Orthorhombic ZnCdSi from first principles

This crystal was built from CuCdSi (Fmmm; itself made from Al2Cu by substitution) by replacing Cu by Zn.

How was it computed?
Structure relaxed by PBEsol in the program VASP.

Computing times, on virtual CPUs of a shared server
Method | k-points | One run
PBEsol (VASP) | 10×10×10 | 5.2 min on 1 CPU
One run is the wall time to compute the 6-atom cell from scratch, at fixed geometry with those k-points, plus any analysis of its bands, orbitals and charges, which differs between methods.

A machine-learned potential finds that this structure, once disturbed, distorts and gains at least 81 meV per atom. The density of states is a broadened average over interpolated bands, and can be 20% or more from the value at the Fermi level itself.

Where are the atoms?
data_ZnCdSi
_symmetry_space_group_name_H-M 'Fmmm'
_symmetry_Int_Tables_number 69
_cell_length_a 5.264
_cell_length_b 8.313
_cell_length_c 9.654
_cell_angle_alpha 90
_cell_angle_beta 90
_cell_angle_gamma 90
loop_
_atom_site_label
_atom_site_fract_x
_atom_site_fract_y
_atom_site_fract_z
Si1 0 0 0.3688
Zn1 0.25 0.25 0.25
Cd1 0 0.1639 0

What is known of its stability?
In PBEsol it is unstable against its elements.

What does the calculation predict?
Method | Formation energy (eV/atom) | Volume per atom (Å³) | Density of states at E_F (states/eV per atom)
PBEsol | 0.291 | 17.61 | 0.43

It has no band gap in PBEsol. The machine-learned potential MACE-MPA-0 has no result, as it relaxes the parent to another structure.